Trigonal BaGa2As2O7 from first principles

BaGa2As2O7 was modelled from CaGa2As2O7 (R32) by replacing Ca by Ba.

The geometry is from HSE06 (our DFT code, 420 eV cutoff) under symmetry constraints. Single-point runs followed with r2SCAN+D3(BJ)-ATM (our DFT code). Values from r2SCAN (our DFT code) and the machine-learned potential MACE-MPA-0 follow a separate relaxation.

Computing times, on virtual CPUs of a shared AMD EPYC server
Method | k-points | One run
HSE06 (our DFT code) | 6×6×6 | 87 s on 6 CPUs
HSE06 (VASP) | 3×3×3 | not given
r2SCAN (our DFT code) | 6×6×6 | 79 s on 1 CPU
r2SCAN+D3(BJ)-ATM (our DFT code) | 6×6×6 | 2.1 min on 2 CPUs
TASK (VASP) | 6×6×6 | not given
DD-RSH-CAM (VASP) | 3×3×3 | not given
HSE06+BSE (VASP) | 5×5×5 | not given
MACE-MPA-0 | n/a | under 1 s on 1 CPU
One run is the wall time to compute the 12-atom cell from scratch, at fixed geometry with those k-points, plus any analysis of its bands, orbitals and charges, which differs between methods. One run of DD-RSH-CAM (VASP) leaves out the run for its permittivity. Semilocal runs correct the energies, forces and stresses of HSE06 (VASP) for a coarse k-mesh, and a single run's time leaves them out. The time of a method with +BSE in its name includes its semilocal bands and screening, but not the run whose gap it borrows.

data_BaGa2As2O7
_symmetry_space_group_name_H-M 'R32'
_symmetry_Int_Tables_number 155
_cell_length_a 5.359
_cell_length_b 5.359
_cell_length_c 25.19
_cell_angle_alpha 90
_cell_angle_beta 90
_cell_angle_gamma 120
loop_
_atom_site_label
_atom_site_fract_x
_atom_site_fract_y
_atom_site_fract_z
O1 0 0 0.5
O2 0.423 0.019 0.0669
Ba1 0 0 0
Ga1 0 0 0.43
As1 0 0 0.2305

Ba has 6 O at 2.79 Å; Ga has 4 O at 1.76 to 1.86 Å; As has 3 O at 1.78 Å.

Property | Method and value
Band gap (eV) | HSE06 gives 5.42, r2SCAN gives 4.54, r2SCAN+D3(BJ)-ATM gives 4.56
Formation energy (eV/atom) | HSE06 gives −1.932, r2SCAN gives −2.022, MACE-MPA-0 gives −2.007
Volume per atom (Å³) | HSE06 gives 17.41, r2SCAN gives 17.29, MACE-MPA-0 gives 18.29
Harmonic-mean electron mass (m_e) | r2SCAN gives 1.763
Highest TO phonon at Γ (cm⁻¹) | MACE-MPA-0 gives 870

In HSE06 the gap is indirect; the valence edge is mainly O p. The hybrid DD-RSH-CAM in the program VASP disagrees on the band gap, giving 7.18 eV. Excitons were added by the Bethe-Salpeter equation (HSE06+BSE, in VASP), on PBEsol bands moved rigidly to the gap of HSE06. In tests, such excitons' binding energies lay up to 35% above those of published calculations. The ions are held still. In a polar crystal their screening weakens the real binding, at times severalfold if it is well under 1 eV. The equation's k-mesh and limited bands can put its refractive index 5% off, or 10% near the absorption edge. HSE06's gap is often 1 to 3 eV too narrow in a wide-gap crystal, and about 1 eV in a thin film, which puts the excitons too low by as much, and an index up to 15% too high. In HSE06+BSE, the lowest direct exciton's binding energy is 1.23 eV, the lowest bright exciton's energy is 4.25 eV and the mean refractive index at 589 nm is 1.90. The binding energy counts from the smallest direct gap, and that exciton is bright.

At 0 K, PBEsol in our DFT code finds it unstable, with imaginary vibration at the zone centre (down to 38i cm⁻¹).